Relaxed structures: NbW3CN3

In NbW3CN3, every W atom was replaced by Ti, V or Ta. Each began in the structure of NbW3CN3, and the atoms and the lattice relaxed within its symmetry.

NbW3CN3 (P3m1), relaxed in r2SCAN (our DFT code):
{"group": "P3m1", "cell": {"a": 2.903, "c": 11.447}, "sites": [["C", "1a", 0, 0, 0.992], ["N", "1a", 0, 0, 0.2587], ["N", "1a", 0, 0, 0.5013], ["N", "1a", 0, 0, 0.7479], ["Nb", "1b", "1/3", "2/3", 0.1241], ["W", "1b", "1/3", "2/3", 0.3775], ["W", "1b", "1/3", "2/3", 0.6243], ["W", "1b", "1/3", "2/3", 0.874]]}

NbW3CN3 (P3m1), relaxed in LDA (VASP):
{"group": "P3m1", "cell": {"a": 2.881, "c": 11.363}, "sites": [["C", "1a", 0, 0, 0.992], ["N", "1a", 0, 0, 0.259], ["N", "1a", 0, 0, 0.5013], ["N", "1a", 0, 0, 0.748], ["Nb", "1b", "1/3", "2/3", 0.1246], ["W", "1b", "1/3", "2/3", 0.3778], ["W", "1b", "1/3", "2/3", 0.6242], ["W", "1b", "1/3", "2/3", 0.8731]]}

NbW3CN3 (P3m1), relaxed in r2SCAN+D3(BJ)-ATM (our DFT code):
{"group": "P3m1", "cell": {"a": 2.898, "c": 11.43}, "sites": [["C", "1a", 0, 0, 0.9921], ["N", "1a", 0, 0, 0.2586], ["N", "1a", 0, 0, 0.5013], ["N", "1a", 0, 0, 0.748], ["Nb", "1b", "1/3", "2/3", 0.1241], ["W", "1b", "1/3", "2/3", 0.3775], ["W", "1b", "1/3", "2/3", 0.6243], ["W", "1b", "1/3", "2/3", 0.874]]}

NbW3CN3 (P3m1), relaxed in HSE06 (our DFT code):
{"group": "P3m1", "cell": {"a": 2.892, "c": 11.361}, "sites": [["C", "1a", 0, 0, 0.9926], ["N", "1a", 0, 0, 0.2583], ["N", "1a", 0, 0, 0.5013], ["N", "1a", 0, 0, 0.7478], ["Nb", "1b", "1/3", "2/3", 0.1244], ["W", "1b", "1/3", "2/3", 0.3774], ["W", "1b", "1/3", "2/3", 0.6243], ["W", "1b", "1/3", "2/3", 0.8739]]}

NbW3CN3 (P3m1), relaxed in AM05 (SIESTA):
{"group": "P3m1", "cell": {"a": 2.891, "c": 11.405}, "sites": [["C", "1a", 0, 0, 0.993], ["N", "1a", 0, 0, 0.2573], ["N", "1a", 0, 0, 0.5009], ["N", "1a", 0, 0, 0.7486], ["Nb", "1b", "1/3", "2/3", 0.1245], ["W", "1b", "1/3", "2/3", 0.3771], ["W", "1b", "1/3", "2/3", 0.6245], ["W", "1b", "1/3", "2/3", 0.8741]]}

NbTi3CN3 (P3m1), spin-polarized, relaxed in PBEsol (our DFT code):
{"group": "P3m1", "cell": {"a": 2.919, "c": 10.877}, "sites": [["C", "1a", 0, 0, 0.9955], ["N", "1a", 0, 0, 0.258], ["N", "1a", 0, 0, 0.5014], ["N", "1a", 0, 0, 0.7446], ["Nb", "1b", "1/3", "2/3", 0.1247], ["Ti", "1b", "1/3", "2/3", 0.3798], ["Ti", "1b", "1/3", "2/3", 0.625], ["Ti", "1b", "1/3", "2/3", 0.8709]]}

NbTi3CN3 (P3m1), spin-polarized, relaxed in r2SCAN+D3(BJ)-ATM (our DFT code):
{"group": "P3m1", "cell": {"a": 2.931, "c": 10.975}, "sites": [["C", "1a", 0, 0, 0.9956], ["N", "1a", 0, 0, 0.2566], ["N", "1a", 0, 0, 0.5013], ["N", "1a", 0, 0, 0.7455], ["Nb", "1b", "1/3", "2/3", 0.1239], ["Ti", "1b", "1/3", "2/3", 0.3785], ["Ti", "1b", "1/3", "2/3", 0.6258], ["Ti", "1b", "1/3", "2/3", 0.8727]]}

NbV3CN3 (P3m1), relaxed in PBEsol (our DFT code):
{"group": "P3m1", "cell": {"a": 2.799, "c": 10.74}, "sites": [["C", "1a", 0, 0, 0.9869], ["N", "1a", 0, 0, 0.2647], ["N", "1a", 0, 0, 0.5035], ["N", "1a", 0, 0, 0.7434], ["Nb", "1b", "1/3", "2/3", 0.1251], ["V", "1b", "1/3", "2/3", 0.3828], ["V", "1b", "1/3", "2/3", 0.6251], ["V", "1b", "1/3", "2/3", 0.8685]]}

NbV3CN3 (P3m1), relaxed in r2SCAN+D3(BJ)-ATM (our DFT code):
{"group": "P3m1", "cell": {"a": 2.812, "c": 10.775}, "sites": [["C", "1a", 0, 0, 0.9864], ["N", "1a", 0, 0, 0.2647], ["N", "1a", 0, 0, 0.5036], ["N", "1a", 0, 0, 0.7432], ["Nb", "1b", "1/3", "2/3", 0.1249], ["V", "1b", "1/3", "2/3", 0.3829], ["V", "1b", "1/3", "2/3", 0.6253], ["V", "1b", "1/3", "2/3", 0.869]]}

NbV3CN3 (P3m1), relaxed in HSE06 (our DFT code):
{"group": "P3m1", "cell": {"a": 2.796, "c": 10.718}, "sites": [["C", "1a", 0, 0, 0.9861], ["N", "1a", 0, 0, 0.2644], ["N", "1a", 0, 0, 0.5035], ["N", "1a", 0, 0, 0.7432], ["Nb", "1b", "1/3", "2/3", 0.125], ["V", "1b", "1/3", "2/3", 0.383], ["V", "1b", "1/3", "2/3", 0.6253], ["V", "1b", "1/3", "2/3", 0.8695]]}

NbTa3CN3 (P3m1), relaxed in PBEsol (our DFT code):
{"group": "P3m1", "cell": {"a": 2.95, "c": 11.441}, "sites": [["C", "1a", 0, 0, 0.9996], ["N", "1a", 0, 0, 0.2536], ["N", "1a", 0, 0, 0.4999], ["N", "1a", 0, 0, 0.7471], ["Nb", "1b", "1/3", "2/3", 0.1238], ["Ta", "1b", "1/3", "2/3", 0.3746], ["Ta", "1b", "1/3", "2/3", 0.6248], ["Ta", "1b", "1/3", "2/3", 0.8764]]}

NbTa3CN3 (P3m1), relaxed in LDA (VASP):
{"group": "P3m1", "cell": {"a": 2.942, "c": 11.408}, "sites": [["C", "1a", 0, 0, 0.9986], ["N", "1a", 0, 0, 0.2549], ["N", "1a", 0, 0, 0.5002], ["N", "1a", 0, 0, 0.7468], ["Nb", "1b", "1/3", "2/3", 0.1239], ["Ta", "1b", "1/3", "2/3", 0.3751], ["Ta", "1b", "1/3", "2/3", 0.6248], ["Ta", "1b", "1/3", "2/3", 0.8758]]}

NbTa3CN3 (P3m1), relaxed in r2SCAN+D3(BJ)-ATM (our DFT code):
{"group": "P3m1", "cell": {"a": 2.96, "c": 11.48}, "sites": [["C", "1a", 0, 0, 0.9993], ["N", "1a", 0, 0, 0.254], ["N", "1a", 0, 0, 0.5], ["N", "1a", 0, 0, 0.7472], ["Nb", "1b", "1/3", "2/3", 0.1234], ["Ta", "1b", "1/3", "2/3", 0.3747], ["Ta", "1b", "1/3", "2/3", 0.6248], ["Ta", "1b", "1/3", "2/3", 0.8767]]}

NbTa3CN3 (P3m1), relaxed in HSE06 (our DFT code):
{"group": "P3m1", "cell": {"a": 2.955, "c": 11.456}, "sites": [["C", "1a", 0, 0, 0.9999], ["N", "1a", 0, 0, 0.2529], ["N", "1a", 0, 0, 0.4998], ["N", "1a", 0, 0, 0.7477], ["Nb", "1b", "1/3", "2/3", 0.1234], ["Ta", "1b", "1/3", "2/3", 0.3745], ["Ta", "1b", "1/3", "2/3", 0.6248], ["Ta", "1b", "1/3", "2/3", 0.8769]]}

NbTa3CN3 (P3m1), relaxed in AM05 (SIESTA):
{"group": "P3m1", "cell": {"a": 2.951, "c": 11.442}, "sites": [["C", "1a", 0, 0, 0.9994], ["N", "1a", 0, 0, 0.2538], ["N", "1a", 0, 0, 0.5], ["N", "1a", 0, 0, 0.7471], ["Nb", "1b", "1/3", "2/3", 0.1238], ["Ta", "1b", "1/3", "2/3", 0.3747], ["Ta", "1b", "1/3", "2/3", 0.6248], ["Ta", "1b", "1/3", "2/3", 0.8765]]}

NbV3CN3 (P3m1), held on the lattice of NbW3CN3, relaxed in r2SCAN (our DFT code):
{"group": "P3m1", "cell": {"a": 2.903, "c": 11.447}, "sites": [["C", "1a", 0, 0, 0.986], ["N", "1a", 0, 0, 0.2652], ["N", "1a", 0, 0, 0.5029], ["N", "1a", 0, 0, 0.7409], ["Nb", "1b", "1/3", "2/3", 0.1254], ["V", "1b", "1/3", "2/3", 0.3829], ["V", "1b", "1/3", "2/3", 0.6257], ["V", "1b", "1/3", "2/3", 0.8711]]}

NbV3CN3 (P3m1), held on the lattice of NbW3CN3, relaxed in PBEsol (our DFT code):
{"group": "P3m1", "cell": {"a": 2.888, "c": 11.394}, "sites": [["C", "1a", 0, 0, 0.9871], ["N", "1a", 0, 0, 0.2648], ["N", "1a", 0, 0, 0.503], ["N", "1a", 0, 0, 0.7416], ["Nb", "1b", "1/3", "2/3", 0.1253], ["V", "1b", "1/3", "2/3", 0.3826], ["V", "1b", "1/3", "2/3", 0.6254], ["V", "1b", "1/3", "2/3", 0.8702]]}

NbV3CN3 (P3m1), held on the lattice of NbW3CN3, relaxed in r2SCAN+D3(BJ)-ATM (our DFT code):
{"group": "P3m1", "cell": {"a": 2.898, "c": 11.43}, "sites": [["C", "1a", 0, 0, 0.9859], ["N", "1a", 0, 0, 0.2652], ["N", "1a", 0, 0, 0.5029], ["N", "1a", 0, 0, 0.741], ["Nb", "1b", "1/3", "2/3", 0.1254], ["V", "1b", "1/3", "2/3", 0.3829], ["V", "1b", "1/3", "2/3", 0.6257], ["V", "1b", "1/3", "2/3", 0.871]]}

NbV3CN3 (P3m1), held on the lattice of NbW3CN3, relaxed in HSE06 (our DFT code):
{"group": "P3m1", "cell": {"a": 2.892, "c": 11.361}, "sites": [["C", "1a", 0, 0, 0.9856], ["N", "1a", 0, 0, 0.2645], ["N", "1a", 0, 0, 0.5026], ["N", "1a", 0, 0, 0.7406], ["Nb", "1b", "1/3", "2/3", 0.1258], ["V", "1b", "1/3", "2/3", 0.3832], ["V", "1b", "1/3", "2/3", 0.6259], ["V", "1b", "1/3", "2/3", 0.872]]}
